Orthorhombic MgCd2ZnTe4 from first principles

This crystal was derived from MgCd2HgTe4 (Amm2; itself made from HgTe by substitution) by replacing Hg by Zn.

Our DFT code relaxed the cell in PBEsol, with our DFT code's soft PAW datasets, plane waves to 420 eV, Gaussian smearing of 0.02 eV. That geometry also served for the hybrid HSE06 (VASP). A copy was also relaxed with the machine-learned potential PET-MAD-S 1.6.

Computing times, on virtual CPUs of a shared Intel Xeon (Granite Rapids) server
Method | k-points | One run
PBEsol (our DFT code) | 5×3×3 | 2 min on 1 CPU
HSE06 (VASP) | 3×2×2 | not given
PET-MAD-S 1.6 | n/a | under 1 s on 1 CPU
One run is the wall time to compute the 8-atom cell from scratch, at fixed geometry with those k-points, plus any analysis of its bands, orbitals and charges, which differs between methods.

Spin-orbit coupling is left out of the properties listed below, though the crystal holds Te.

Property | Method and value
Band gap (eV) | PBEsol gives 0.97, HSE06 gives 1.93
Formation energy (eV/atom) | PBEsol gives −0.483, PET-MAD-S 1.6 gives −0.704
Volume per atom (Å³) | PBEsol gives 32.31, PET-MAD-S 1.6 gives 33.02
Bulk modulus (GPa) | PBEsol gives 41, PET-MAD-S 1.6 gives 39
Harmonic-mean electron mass (m_e) | PBEsol gives 0.086
Harmonic-mean hole mass (m_e) | PBEsol gives 0.21

In PBEsol the gap is direct; the valence edge is mainly Te p; the conduction edge is mainly Zn s, Cd s and Te s.

At 0 K, PBEsol finds no imaginary vibration at the zone centre.

data_MgCd2ZnTe4
_symmetry_space_group_name_H-M 'Amm2'
_symmetry_Int_Tables_number 38
_cell_length_a 4.505
_cell_length_b 9.04
_cell_length_c 12.696
_cell_angle_alpha 90
_cell_angle_beta 90
_cell_angle_gamma 90
loop_
_atom_site_label
_atom_site_fract_x
_atom_site_fract_y
_atom_site_fract_z
Mg1 0 0 0.5012
Cd1 0.5 0.2513 0.2501
Te1 0.5 0 0.3773
Te2 0 0.2409 0.1187
Te3 0.5 0 0.8844
Zn1 0 0 0.9996

Mg has 4 Te at 2.75 to 2.78 Å; Zn has 4 Te at 2.65 to 2.69 Å; Cd has 4 Te at 2.79 to 2.82 Å.